Crystal record: YScAu2Sn2 (P3m1)

YScAu2Sn2 was derived from YScAu2Ge2 (P3m1) by replacing Ge by Sn.

We optimised the atoms and lattice with plane-wave r2SCAN in VASP, keeping the symmetry. We then ran the hybrid HSE06 (VASP) on the result. For comparison we relaxed it with PBEsol (GPAW) and the machine-learned potential PET-MAD-S 1.6.

Computing times, on virtual CPUs of a shared AMD EPYC server
Method | k-points | One run
r2SCAN (VASP) | 9×9×5 | not given
r2SCAN (GPAW) | 9×9×5 | 80 s on 8 CPUs
PBEsol (GPAW) | 9×9×5 | 1.8 min on 2 CPUs
r2SCAN+rVV10 (VASP) | 9×9×5 | not given
MS-PBEl (VASP) | 9×9×5 | not given
HSE06 (VASP) | 8×8×4 | not given
PET-MAD-S 1.6 | n/a | under 1 s on 1 CPU
One run is the wall time to compute the 6-atom cell from scratch, at fixed geometry with those k-points, plus any analysis of its bands, orbitals and charges, which differs between methods. HSE06 (VASP) takes its exact exchange from every second k-point along each axis.

HSE06 tends to make a metal's bands too wide and its moments too large, so a GGA is often nearer to measurement. The density of states is a broadened average over interpolated bands, and can be 20% or more from the value at the Fermi level itself. A review of the runs doubts the density of states, as the average over energy may be far from the value at the Fermi level itself, and can even change the other way.

{"space_group": "P3m1 (No. 156)", "abc_angstrom": [4.608, 4.608, 7.346], "angles": [90, 90, 120], "sites": [["Sc", "1a", 0, 0, 0.478], ["Sn", "1b", 0.3333, 0.6667, 0.6991], ["Sn", "1c", 0.6667, 0.3333, 0.2135], ["Y", "1a", 0, 0, 0.9805], ["Au", "1b", 0.3333, 0.6667, 0.3189], ["Au", "1c", 0.6667, 0.3333, 0.8068]]}

At 0 K, PET-MAD-S 1.6 finds no imaginary vibration in a supercell of 48 atoms.

Formation energy (eV/atom): r2SCAN gives −0.846, PBEsol gives −0.847, PET-MAD-S 1.6 gives −0.829
Volume per atom (Å³): r2SCAN gives 22.52, PBEsol gives 21.79, PET-MAD-S 1.6 gives 22.55
Bulk modulus (GPa): PET-MAD-S 1.6 gives 82
Density of states at E_F (states/eV per atom): r2SCAN gives 0.21, HSE06 gives 0.13, PBEsol gives 0.22

It has no band gap in r2SCAN. It has none in HSE06 either.